Relaxed structures: CeSb

Films of CeSb with (110) faces were cut to different thicknesses. Each has the bulk's composition, and bare surfaces. The in-plane lattice was held at the bulk's, and all atoms relaxed.

The (110) surface of CeSb (Fm-3m), 6.6 Å film, spin-polarized, relaxed in PBEsol:
6
Lattice="4.4286 0 0 0 6.263 0 0 0 17.4289" pbc="T T F"
Sb 2.214 0 6.481
Ce 2.214 3.131 6.603
Ce 0 0 8.714
Sb 0 3.131 8.714
Ce 2.214 3.131 10.826
Sb 2.214 0 10.948

The (110) surface of CeSb (Fm-3m), 11.1 Å film, spin-polarized, relaxed in PBEsol:
10
Lattice="4.4286 0 0 0 6.263 0 0 0 21.8577" pbc="T T F"
Sb 2.214 0 6.458
Ce 2.214 3.131 6.64
Ce 0 0 8.674
Sb 0 3.131 8.723
Sb 2.214 0 10.929
Ce 2.214 3.131 10.929
Sb 0 3.131 13.134
Ce 0 0 13.184
Ce 2.214 3.131 15.217
Sb 2.214 0 15.4

The (110) surface of CeSb (Fm-3m), 13.3 Å film, spin-polarized, relaxed in PBEsol:
12
Lattice="4.4286 0 0 0 6.263 0 0 0 24.0721" pbc="T T F"
Sb 2.214 0 6.44
Ce 2.214 3.131 6.658
Ce 0 0 8.651
Sb 0 3.131 8.749
Sb 2.214 0 10.884
Ce 2.214 3.131 10.978
Ce 0 0 13.094
Sb 0 3.131 13.188
Sb 2.214 0 15.324
Ce 2.214 3.131 15.421
Ce 0 0 17.414
Sb 0 3.131 17.632
